Relaxed structures: Si

Hydrostatic pressure was applied to Si. The atoms and the lattice relaxed at each pressure.

Si (Ia-3), relaxed in SG4 (VASP):
{"group": "Ia-3", "cell": {"a": 6.558}, "sites": [["Si", "16c", 0.1461, 0.1461, 0.1461]]}

Si (Ia-3), relaxed in rSCAN (GPAW):
{"group": "Ia-3", "cell": {"a": 6.647}, "sites": [["Si", "16c", 0.1495, 0.1495, 0.1495]]}

Si (Ia-3), relaxed in r2SCAN0 (VASP):
{"group": "Ia-3", "cell": {"a": 6.61}, "sites": [["Si", "16c", 0.1494, 0.1494, 0.1494]]}

Si (Ia-3), at 2 GPa, relaxed in r2SCAN (VASP):
{"group": "Ia-3", "cell": {"a": 6.599}, "sites": [["Si", "16c", 0.149, 0.149, 0.149]]}

Si (Ia-3), at 2 GPa, relaxed in PBEsol (Quantum ESPRESSO) (doubtful: the k-mesh, or the interpolation on it, may be too coarse):
{"group": "Ia-3", "cell": {"a": 6.546}, "sites": [["Si", "16c", 0.1464, 0.1464, 0.1464]]}

Si (Ia-3), at 2 GPa, relaxed in SG4 (VASP):
{"group": "Ia-3", "cell": {"a": 6.515}, "sites": [["Si", "16c", 0.1456, 0.1456, 0.1456]]}

Si (Ia-3), at 2 GPa, relaxed in LDA (ABINIT):
{"group": "Ia-3", "cell": {"a": 6.511}, "sites": [["Si", "16c", 0.147, 0.147, 0.147]]}

Si (Ia-3), at 2 GPa, relaxed in rSCAN (GPAW):
{"group": "Ia-3", "cell": {"a": 6.601}, "sites": [["Si", "16c", 0.149, 0.149, 0.149]]}

Si (Ia-3), at 2 GPa, relaxed in r2SCAN0 (VASP):
{"group": "Ia-3", "cell": {"a": 6.567}, "sites": [["Si", "16c", 0.149, 0.149, 0.149]]}

Si (Ia-3), at 2 GPa, relaxed in WC (SIESTA):
{"group": "Ia-3", "cell": {"a": 6.597}, "sites": [["Si", "16c", 0.1472, 0.1472, 0.1472]]}

Si (Ia-3), at 4 GPa, relaxed in r2SCAN (VASP):
{"group": "Ia-3", "cell": {"a": 6.557}, "sites": [["Si", "16c", 0.1485, 0.1485, 0.1485]]}

Si (Ia-3), at 4 GPa, relaxed in PBEsol (VASP) (doubtful: the k-mesh, or the interpolation on it, may be too coarse):
{"group": "Ia-3", "cell": {"a": 6.508}, "sites": [["Si", "16c", 0.1459, 0.1459, 0.1459]]}

Si (Ia-3), at 4 GPa, relaxed in SG4 (VASP):
{"group": "Ia-3", "cell": {"a": 6.476}, "sites": [["Si", "16c", 0.1452, 0.1452, 0.1452]]}

Si (Ia-3), at 4 GPa, relaxed in LDA (ABINIT):
{"group": "Ia-3", "cell": {"a": 6.467}, "sites": [["Si", "16c", 0.1461, 0.1461, 0.1461]]}

Si (Ia-3), at 4 GPa, relaxed in rSCAN (GPAW):
{"group": "Ia-3", "cell": {"a": 6.559}, "sites": [["Si", "16c", 0.1486, 0.1486, 0.1486]]}

Si (Ia-3), at 4 GPa, relaxed in r2SCAN0 (VASP):
{"group": "Ia-3", "cell": {"a": 6.528}, "sites": [["Si", "16c", 0.1485, 0.1485, 0.1485]]}

Si (Ia-3), at 4 GPa, relaxed in WC (SIESTA):
{"group": "Ia-3", "cell": {"a": 6.552}, "sites": [["Si", "16c", 0.1466, 0.1466, 0.1466]]}

Si (Ia-3), at 6 GPa, relaxed in r2SCAN (VASP):
{"group": "Ia-3", "cell": {"a": 6.519}, "sites": [["Si", "16c", 0.1481, 0.1481, 0.1481]]}

Si (Ia-3), at 6 GPa, relaxed in PBEsol (VASP) (doubtful: the k-mesh, or the interpolation on it, may be too coarse):
{"group": "Ia-3", "cell": {"a": 6.471}, "sites": [["Si", "16c", 0.1455, 0.1455, 0.1455]]}

Si (Ia-3), at 6 GPa, relaxed in SG4 (VASP):
{"group": "Ia-3", "cell": {"a": 6.44}, "sites": [["Si", "16c", 0.1448, 0.1448, 0.1448]]}

Si (Ia-3), at 6 GPa, relaxed in LDA (ABINIT):
{"group": "Ia-3", "cell": {"a": 6.429}, "sites": [["Si", "16c", 0.1456, 0.1456, 0.1456]]}

Si (Ia-3), at 6 GPa, relaxed in rSCAN (GPAW):
{"group": "Ia-3", "cell": {"a": 6.52}, "sites": [["Si", "16c", 0.1482, 0.1482, 0.1482]]}

Si (Ia-3), at 6 GPa, relaxed in r2SCAN0 (VASP):
{"group": "Ia-3", "cell": {"a": 6.491}, "sites": [["Si", "16c", 0.1481, 0.1481, 0.1481]]}

Si (Ia-3), at 6 GPa, relaxed in WC (SIESTA):
{"group": "Ia-3", "cell": {"a": 6.509}, "sites": [["Si", "16c", 0.1458, 0.1458, 0.1458]]}

Si (Ia-3), at 8 GPa, relaxed in r2SCAN (VASP):
{"group": "Ia-3", "cell": {"a": 6.477}, "sites": [["Si", "16c", 0.1472, 0.1472, 0.1472]]}

Si (Ia-3), at 8 GPa, relaxed in PBEsol (VASP) (doubtful: the k-mesh, or the interpolation on it, may be too coarse):
{"group": "Ia-3", "cell": {"a": 6.436}, "sites": [["Si", "16c", 0.1451, 0.1451, 0.1451]]}

Si (Ia-3), at 8 GPa, relaxed in SG4 (VASP):
{"group": "Ia-3", "cell": {"a": 6.407}, "sites": [["Si", "16c", 0.1444, 0.1444, 0.1444]]}

Si (Ia-3), at 8 GPa, relaxed in LDA (ABINIT):
{"group": "Ia-3", "cell": {"a": 6.394}, "sites": [["Si", "16c", 0.1452, 0.1452, 0.1452]]}

Si (Ia-3), at 8 GPa, relaxed in rSCAN (GPAW):
{"group": "Ia-3", "cell": {"a": 6.477}, "sites": [["Si", "16c", 0.1471, 0.1471, 0.1471]]}

Si (Ia-3), at 8 GPa, relaxed in r2SCAN0 (VASP):
{"group": "Ia-3", "cell": {"a": 6.457}, "sites": [["Si", "16c", 0.1477, 0.1477, 0.1477]]}

Si (Ia-3), at 8 GPa, relaxed in WC (SIESTA):
{"group": "Ia-3", "cell": {"a": 6.471}, "sites": [["Si", "16c", 0.1453, 0.1453, 0.1453]]}
